Relaxed structures: Si4GeC3

In strained Si4GeC3, one Ge atom in 4 was replaced by Sb or Bi. All runs used one cell of 32 atoms, in which the atoms and the lattice normal to the strained plane relaxed.

Si4GeC3 (Cmm2), under -3% of biaxial strain in the (110) plane (on the ordered crystal's own axes), relaxed in PBE (GPAW):
{"group": "Cmm2", "cell": {"a": 6.442, "b": 6.752, "c": 4.555}, "sites": [["C", "2b", 0, 0.5, 0.5028], ["C", "4c", 0.25, 0.25, 0.0013], ["Ge", "2a", 0, 0, 0.5084], ["Si", "4d", 0.2261, 0.5, 0.2216], ["Si", "4e", 0, 0.2753, 0.7715]]}

Sb substituting for Ge in Si4GeC3 (Cmm2), under -3% of biaxial strain in the (110) plane (on the ordered crystal's own axes), 1 in 4, relaxed in PBE (GPAW):
{"group": "Fmm2", "cell": {"a": 12.885, "b": 13.617, "c": 9.111}, "sites": [["C", "8c", 0, 0.2489, 0.7484], ["C", "8d", 0.2492, 0, 0.7484], ["C", "16e", 0.1254, 0.1252, 0.5002], ["C", "16e", 0.1255, 0.1256, 0.9984], ["Ge", "4a", 0, 0, 0.7459], ["Ge", "8b", 0.25, 0.25, 0.2457], ["Sb", "4a", 0, 0, 0.2449], ["Si", "8c", 0, 0.1369, 0.6143], ["Si", "8c", 0, 0.1462, 0.1059], ["Si", "8d", 0.1364, 0, 0.8895], ["Si", "8d", 0.1451, 0, 0.3978], ["Si", "16e", 0.1133, 0.2494, 0.3886], ["Si", "16e", 0.2496, 0.1127, 0.115]]}

Bi substituting for Ge in Si4GeC3 (Cmm2), under -3% of biaxial strain in the (110) plane (on the ordered crystal's own axes), 1 in 4, relaxed in PBE (GPAW):
{"group": "Fmm2", "cell": {"a": 12.885, "b": 13.686, "c": 9.111}, "sites": [["Bi", "4a", 0, 0, 0.2434], ["C", "8c", 0, 0.2479, 0.7483], ["C", "8d", 0.2487, 0, 0.7478], ["C", "16e", 0.1255, 0.1257, 0.5008], ["C", "16e", 0.1259, 0.1261, 0.9976], ["Ge", "4a", 0, 0, 0.7459], ["Ge", "8b", 0.25, 0.25, 0.2452], ["Si", "8c", 0, 0.1366, 0.6146], ["Si", "8c", 0, 0.1494, 0.1034], ["Si", "8d", 0.1365, 0, 0.8899], ["Si", "8d", 0.1478, 0, 0.4013], ["Si", "16e", 0.1133, 0.2493, 0.3887], ["Si", "16e", 0.2496, 0.1128, 0.1152]]}
